Relaxed structures: K2TaNbO6

In K2TaNbO6, every K atom was replaced by Na or Ag. Each began in the structure of K2TaNbO6, and the atoms and the lattice relaxed within its symmetry.

Na2TaNbO6 (P4/mmm), unstable to distortion according to a learned potential, relaxed in PBE (VASP):
{"group": "P4/mmm", "cell": {"a": 5.625, "c": 3.977}, "sites": [["Na", "2e", 0, 0.5, 0.5], ["Nb", "1a", 0, 0, 0], ["O", "1b", 0, 0, 0.5], ["O", "1d", 0.5, 0.5, 0.5], ["O", "4j", 0.2497, 0.2497, 0], ["Ta", "1c", 0.5, 0.5, 0]]}

Ag2TaNbO6 (P4/mmm), unstable to distortion according to a learned potential, relaxed in PBE (VASP):
{"group": "P4/mmm", "cell": {"a": 5.647, "c": 3.993}, "sites": [["Ag", "2e", 0, 0.5, 0.5], ["Nb", "1a", 0, 0, 0], ["O", "1b", 0, 0, 0.5], ["O", "1d", 0.5, 0.5, 0.5], ["O", "4j", 0.2498, 0.2498, 0], ["Ta", "1c", 0.5, 0.5, 0]]}

Ag2TaNbO6 (P4/mmm), held on the lattice of K2TaNbO6, relaxed in PBE (VASP):
{"group": "P4/mmm", "cell": {"a": 5.693, "c": 4.025}, "sites": [["Ag", "2e", 0, 0.5, 0.5], ["Nb", "1a", 0, 0, 0], ["O", "1b", 0, 0, 0.5], ["O", "1d", 0.5, 0.5, 0.5], ["O", "4j", 0.2498, 0.2498, 0], ["Ta", "1c", 0.5, 0.5, 0]]}
